Magnetic moments of Sr2Lu2Mn4O11 (Cmmm)

The starting structure is that of Ba2Nd2Fe4O11 (Cmmm), with Fe replaced by Mn, Nd replaced by Lu, and Ba replaced by Sr.

Method
VASP relaxed the atoms and the lattice in PBE+U, with PBE PAW potentials (O, Mn_pv, Sr_sv, Lu_3), a 520 eV cutoff, Gaussian smearing of 0.05 eV, U = 3.9 eV on Mn d and 3×3×6 k-points along the computed cell's own vectors. r2SCAN was run once at that geometry, with no U, from the same starting spins. The spins are collinear and spin–orbit coupling is left out, so no moment has an orbital part. An atom's moment is the part within a sphere round it, so the atoms' moments needn't add up to the cell's. In a test, such moments on V to Ni lay typically 0.2 to 0.4 μB from measured ordered moments. In a test, a search of spin orders like the one below ended with antiparallel spins for three in four known antiferromagnets, and with parallel ones for seven in eight ferromagnets.

Computing times, on virtual CPUs of a shared Intel Xeon server
Method | k-points | Work | Runs | Total CPU time
PBE+U (VASP) | 3×3×6 | 1 cell of 19 atoms, relaxed | 4 | 58 min
r2SCAN (VASP) | 3×3×6 | 1 cell of 19 atoms, fixed geometry | 1 | 38 min
A total includes any relaxation, mostly from another method's geometry, and further runs for band edges, spin states, other properties or references, whose cells and meshes can differ.

A machine-learned potential finds that the relaxed structure, once disturbed, distorts and gains about 62 meV per atom or more. With the Lu_3 pseudopotential, Lu's bonds to O and F come out up to about 1% shorter than in all-electron runs with the same functional, and volumes up to 4% smaller. The PBE+U formation energy is against the pure elements, each relaxed by the same method but with no U on Mn. It includes the fitted corrections of Wang et al. (2021) that the Materials Project uses: −0.687 eV for each O and −1.668 eV for each Mn. In a test on known compounds, such values lay typically 0.05 eV per atom from measured enthalpies, and over 0.18 in one case of ten. It doesn't show whether the crystal is stable against other compounds.

Structure
The crystal is orthorhombic, Cmmm (No. 65), with a = 7.997 Å, b = 15.259 Å, c = 3.776 Å. These and the sites are of the conventional cell, and the computed one has 19 atoms.

Element | Site | Position | Spin moment in PBE+U (μB) | Spin moment in r2SCAN (μB)
O | 8p | 0.2365, 0.0992, 0 | 0.02 | 0.05
O | 4j | 0, 0.0856, 1/2 | −0.01 | 0.04
O | 4j | 0, 0.3868, 1/2 | −0.01 | 0.03
O | 4i | 0, 0.2492, 0 | 0.04 | 0.09
O | 2b | 0, 1/2, 0 | −0.03 | 0.01
Mn | 4i | 0, 0.1126, 0 | 3.83 | 3.71
Mn | 4i | 0, 0.3747, 0 | 3.82 | 3.68
Sr | 4f | 1/4, 1/4, 1/2 | 0.00 | 0.00
Lu | 4h | 0.2768, 0, 1/2 | 0.03 | 0.02

Results
Net spin moment of the 19-atom cell: PBE+U gives 16.00 μB, r2SCAN gives 16.00 μB
Formation energy: PBE+U gives −2.750 eV/atom
Volume: PBE+U gives 12.13 Å³ per atom

In PBE+U the state given has parallel spins, and a gap at the computed k-points. Its spins started with sizes of 5 μB on Mn. The crystal was first relaxed from a start with parallel spins, and two other patterns of signs were then tried at that geometry. The first state is the one given. The nearest other had antiparallel spins that cancel, and lay 29 meV per atom of Mn above it. An order that wasn't tried may lie lower. The relaxation kept the symmetry of the atoms and their starting spins. Any distortions of under 0.02 Å were then averaged out.